Relaxed structures: Ba2LaCu2TaO8

In Ba2LaCu2TaO8, every Ta atom was replaced by V or Nb. Each began in the structure of Ba2LaCu2TaO8, and the atoms and the lattice relaxed within its symmetry.

Ba2LaCu2VO8 (P4/mmm), unstable to distortion according to a learned potential, relaxed in PBEsol (VASP):
{"group": "P4/mmm", "cell": {"a": 3.888, "c": 11.674}, "sites": [["Ba", "2g", 0, 0, 0.1806], ["Cu", "2h", 0.5, 0.5, 0.3493], ["La", "1b", 0, 0, 0.5], ["O", "2f", 0, 0.5, 0], ["O", "2h", 0.5, 0.5, 0.156], ["O", "4i", 0, 0.5, 0.3659], ["V", "1c", 0.5, 0.5, 0]]}

Ba2LaCu2NbO8 (P4/mmm), relaxed in PBEsol (VASP):
{"group": "P4/mmm", "cell": {"a": 3.956, "c": 11.855}, "sites": [["Ba", "2g", 0, 0, 0.1944], ["Cu", "2h", 0.5, 0.5, 0.3551], ["La", "1b", 0, 0, 0.5], ["Nb", "1c", 0.5, 0.5, 0], ["O", "2f", 0, 0.5, 0], ["O", "2h", 0.5, 0.5, 0.1649], ["O", "4i", 0, 0.5, 0.3691]]}
